Relaxed structures: Ca2Cu6P5

Biaxial strain was applied to Ca2Cu6P5 in the (001) plane. Positive strain is tensile. Indices refer to the conventional cell of the ordered crystal (I4/mmm). The atoms and the rest of the lattice relaxed, so that the only stress is the imposed one.

Ca2Cu6P5 (I4/mmm), -0.8% biaxial strain in the (001) plane, relaxed in r2SCAN (VASP):
{"group": "I4/mmm", "cell": {"a": 3.959, "c": 24.621}, "sites": [["Ca", "4e", 0, 0, 0.3509], ["Cu", "4d", 0, 0.5, 0.25], ["Cu", "8g", 0, 0.5, 0.0536], ["P", "2b", 0, 0, 0.5], ["P", "4e", 0, 0, 0.106], ["P", "4e", 0, 0, 0.1974]]}

Ca2Cu6P5 (I4/mmm), -0.8% biaxial strain in the (001) plane, relaxed in PBEsol (VASP):
{"group": "I4/mmm", "cell": {"a": 3.925, "c": 24.493}, "sites": [["Ca", "4e", 0, 0, 0.3506], ["Cu", "4d", 0, 0.5, 0.25], ["Cu", "8g", 0, 0.5, 0.0538], ["P", "2b", 0, 0, 0.5], ["P", "4e", 0, 0, 0.1059], ["P", "4e", 0, 0, 0.1974]]}

Ca2Cu6P5 (I4/mmm), -1.6% biaxial strain in the (001) plane, relaxed in r2SCAN (VASP):
{"group": "I4/mmm", "cell": {"a": 3.927, "c": 24.803}, "sites": [["Ca", "4e", 0, 0, 0.3506], ["Cu", "4d", 0, 0.5, 0.25], ["Cu", "8g", 0, 0.5, 0.0537], ["P", "2b", 0, 0, 0.5], ["P", "4e", 0, 0, 0.1064], ["P", "4e", 0, 0, 0.1972]]}

Ca2Cu6P5 (I4/mmm), -1.6% biaxial strain in the (001) plane, relaxed in PBEsol (VASP):
{"group": "I4/mmm", "cell": {"a": 3.893, "c": 24.682}, "sites": [["Ca", "4e", 0, 0, 0.3504], ["Cu", "4d", 0, 0.5, 0.25], ["Cu", "8g", 0, 0.5, 0.0539], ["P", "2b", 0, 0, 0.5], ["P", "4e", 0, 0, 0.1063], ["P", "4e", 0, 0, 0.1972]]}

Ca2Cu6P5 (I4/mmm), -2.4% biaxial strain in the (001) plane, relaxed in r2SCAN (VASP):
{"group": "I4/mmm", "cell": {"a": 3.895, "c": 25.0}, "sites": [["Ca", "4e", 0, 0, 0.3503], ["Cu", "4d", 0, 0.5, 0.25], ["Cu", "8g", 0, 0.5, 0.0539], ["P", "2b", 0, 0, 0.5], ["P", "4e", 0, 0, 0.1068], ["P", "4e", 0, 0, 0.197]]}

Ca2Cu6P5 (I4/mmm), -2.4% biaxial strain in the (001) plane, relaxed in PBEsol (VASP):
{"group": "I4/mmm", "cell": {"a": 3.862, "c": 24.873}, "sites": [["Ca", "4e", 0, 0, 0.3501], ["Cu", "4d", 0, 0.5, 0.25], ["Cu", "8g", 0, 0.5, 0.054], ["P", "2b", 0, 0, 0.5], ["P", "4e", 0, 0, 0.1067], ["P", "4e", 0, 0, 0.197]]}

Ca2Cu6P5 (I4/mmm), -2.4% biaxial strain in the (001) plane, other dimensions held, relaxed in r2SCAN (VASP):
{"group": "I4/mmm", "cell": {"a": 3.895, "c": 24.46}, "sites": [["Ca", "4e", 0, 0, 0.3505], ["Cu", "4d", 0, 0.5, 0.25], ["Cu", "8g", 0, 0.5, 0.0538], ["P", "2b", 0, 0, 0.5], ["P", "4e", 0, 0, 0.1065], ["P", "4e", 0, 0, 0.1972]]}

Ca2Cu6P5 (I4/mmm), -2.4% biaxial strain in the (001) plane, other dimensions held, relaxed in PBEsol (VASP):
{"group": "I4/mmm", "cell": {"a": 3.862, "c": 24.317}, "sites": [["Ca", "4e", 0, 0, 0.3503], ["Cu", "4d", 0, 0.5, 0.25], ["Cu", "8g", 0, 0.5, 0.054], ["P", "2b", 0, 0, 0.5], ["P", "4e", 0, 0, 0.1063], ["P", "4e", 0, 0, 0.1972]]}
